Relaxed structures: GaSc4Al2N7

The amount of C in GaSc4Al2N7 was varied, by putting it in place of one N atom (site 7 of 7) in cells of 28 and 14 atoms. In each cell the atoms and the lattice relaxed.

C substituting for N (site 7 of 7) in GaSc4Al2N7 (I4mm), 7.14% C, relaxed in PBE (VASP):
28
Lattice="0 -3.1384 -3.1384 0 -3.1384 3.1384 -15.1342 -1.5692 1.5692" pbc="T T T"
N -14.977 -3.138 0
Al -12.917 -3.138 0
N -10.945 -3.138 0
Sc -8.775 -3.138 0
N -6.413 -3.138 0
Al -4.321 -3.138 0
N -2.271 -3.138 0
Sc -15.008 -4.708 1.569
N -12.858 -4.708 1.569
Ga -10.875 -4.708 1.569
N -8.729 -4.708 1.569
Sc -6.445 -4.708 1.569
N -4.326 -4.708 1.569
Sc -2.181 -4.708 1.569
Sc -15.008 -1.569 1.569
N -12.858 -1.569 1.569
Ga -10.875 -1.569 1.569
N -8.731 -1.569 1.569
Sc -6.453 -1.569 1.569
N -4.342 -1.569 1.569
Sc -2.201 -1.569 1.569
C -15.017 -3.138 3.138
Al -12.904 -3.138 3.138
N -10.942 -3.138 3.138
Sc -8.77 -3.138 3.138
N -6.414 -3.138 3.138
Al -4.321 -3.138 3.138
N -2.271 -3.138 3.138

C substituting for N (site 7 of 7) in GaSc4Al2N7 (I4mm), 14.3% C, spin-polarized, relaxed in PBE (VASP):
14
Lattice="0 0 3.1513 0 -3.1513 0 15.1618 1.5757 1.5757" pbc="T T T"
C 0.133 -1.576 1.576
Al 2.256 -1.576 1.576
N 4.215 -1.576 1.576
Sc 6.386 -1.576 1.576
N 8.725 -1.576 1.576
Al 10.817 -1.576 1.576
N 12.851 -1.576 1.576
Sc 0.131 0 3.151
N 2.309 0 3.151
Ga 4.289 0 3.151
N 6.415 0 3.151
Sc 8.695 0 3.151
N 10.801 0 3.151
Sc 12.946 0 3.151
